Relaxed structures: BaAgF6

In BaAgF6, a fraction x of the Ag atoms was replaced by Cu. Every composition used one cell of 16 atoms with 2 of these sites, and the atoms and the lattice relaxed.

BaAgF6 (C2/m), relaxed in PBEsol (Quantum ESPRESSO):
{"group": "C2/m", "cell": {"a": 6.571, "b": 7.671, "c": 4.841, "beta": 103.29}, "sites": [["Ag", "2a", 0, 0, 0], ["Ba", "2d", 0, 0.5, 0.5], ["F", "4i", 0.1917, 0.5, 0.0557], ["F", "8j", 0.1109, 0.1723, 0.2889]]}

BaAgF6 (C2/m), relaxed in SG4 (VASP):
{"group": "C2/m", "cell": {"a": 6.587, "b": 7.741, "c": 4.826, "beta": 103.45}, "sites": [["Ag", "2a", 0, 0, 0], ["Ba", "2d", 0, 0.5, 0.5], ["F", "4i", 0.1911, 0.5, 0.0557], ["F", "8j", 0.1113, 0.1705, 0.2879]]}

Ba2CuAgF12 (C2/m), relaxed in PBEsol (Quantum ESPRESSO):
{"group": "C2/m", "cell": {"a": 10.296, "b": 7.492, "c": 6.412, "beta": 113.25}, "sites": [["Ag", "2d", 0, 0.5, 0.5], ["Ba", "4i", 0.2478, 0, 0.7605], ["Cu", "2a", 0, 0, 0], ["F", "4i", 0.0256, 0.5, 0.8325], ["F", "4i", 0.0373, 0, 0.3044], ["F", "8j", 0.1387, 0.1698, 0.0315], ["F", "8j", 0.1439, 0.323, 0.5349]]}

Ba2CuAgF12 (C2/m), relaxed in SG4 (VASP):
{"group": "C2/m", "cell": {"a": 10.286, "b": 7.544, "c": 6.412, "beta": 113.04}, "sites": [["Ag", "2d", 0, 0.5, 0.5], ["Ba", "4i", 0.2469, 0, 0.7616], ["Cu", "2a", 0, 0, 0], ["F", "4i", 0.0249, 0.5, 0.8312], ["F", "4i", 0.0362, 0, 0.3069], ["F", "8j", 0.1393, 0.1693, 0.031], ["F", "8j", 0.1432, 0.3249, 0.5349]]}

BaCuF6 (R-3m), spin-polarized, relaxed in r2SCAN (VASP) (doubtful):
{"group": "R-3m", "cell": {"a": 7.363, "c": 6.966}, "sites": [["Ba", "3b", 0, 0, 0.5], ["Cu", "3a", 0, 0, 0], ["F", "18h", 0.1041, 0.552, 0.8248]]}
